Relaxed structures: CdTe

Hydrostatic pressure was applied to CdTe. The atoms and the lattice relaxed at each pressure.

CdTe (F-43m), relaxed in r2SCAN+D4 (VASP):
{"group": "F-43m", "cell": {"a": 6.53}, "sites": [["Cd", "4a", 0, 0, 0], ["Te", "4c", 0.25, 0.25, 0.25]]}

CdTe (F-43m), at 2 GPa, relaxed in PBEsol (GPAW):
{"group": "F-43m", "cell": {"a": 6.378}, "sites": [["Cd", "4a", 0, 0, 0], ["Te", "4c", 0.25, 0.25, 0.25]]}

CdTe (F-43m), at 2 GPa, relaxed in LDA (VASP):
{"group": "F-43m", "cell": {"a": 6.339}, "sites": [["Cd", "4a", 0, 0, 0], ["Te", "4c", 0.25, 0.25, 0.25]]}

CdTe (F-43m), at 2 GPa, relaxed in r2SCAN+D4 (VASP):
{"group": "F-43m", "cell": {"a": 6.437}, "sites": [["Cd", "4a", 0, 0, 0], ["Te", "4c", 0.25, 0.25, 0.25]]}

CdTe (F-43m), at 2 GPa, relaxed in PBE (CP2K):
{"group": "F-43m", "cell": {"a": 6.523}, "sites": [["Cd", "4a", 0, 0, 0], ["Te", "4c", 0.25, 0.25, 0.25]]}

CdTe (F-43m), at 4 GPa, relaxed in PBEsol (GPAW):
{"group": "F-43m", "cell": {"a": 6.303}, "sites": [["Cd", "4a", 0, 0, 0], ["Te", "4c", 0.25, 0.25, 0.25]]}

CdTe (F-43m), at 4 GPa, relaxed in LDA (VASP):
{"group": "F-43m", "cell": {"a": 6.269}, "sites": [["Cd", "4a", 0, 0, 0], ["Te", "4c", 0.25, 0.25, 0.25]]}

CdTe (F-43m), at 4 GPa, relaxed in r2SCAN+D4 (VASP):
{"group": "F-43m", "cell": {"a": 6.36}, "sites": [["Cd", "4a", 0, 0, 0], ["Te", "4c", 0.25, 0.25, 0.25]]}

CdTe (F-43m), at 4 GPa, relaxed in PBE (CP2K):
{"group": "F-43m", "cell": {"a": 6.436}, "sites": [["Cd", "4a", 0, 0, 0], ["Te", "4c", 0.25, 0.25, 0.25]]}

CdTe (F-43m), at 8 GPa, relaxed in PBEsol (GPAW):
{"group": "F-43m", "cell": {"a": 6.182}, "sites": [["Cd", "4a", 0, 0, 0], ["Te", "4c", 0.25, 0.25, 0.25]]}

CdTe (F-43m), at 8 GPa, relaxed in LDA (VASP):
{"group": "F-43m", "cell": {"a": 6.156}, "sites": [["Cd", "4a", 0, 0, 0], ["Te", "4c", 0.25, 0.25, 0.25]]}

CdTe (F-43m), at 8 GPa, relaxed in r2SCAN+D4 (VASP):
{"group": "F-43m", "cell": {"a": 6.237}, "sites": [["Cd", "4a", 0, 0, 0], ["Te", "4c", 0.25, 0.25, 0.25]]}

CdTe (F-43m), at 8 GPa, relaxed in PBE (CP2K):
{"group": "F-43m", "cell": {"a": 6.3}, "sites": [["Cd", "4a", 0, 0, 0], ["Te", "4c", 0.25, 0.25, 0.25]]}
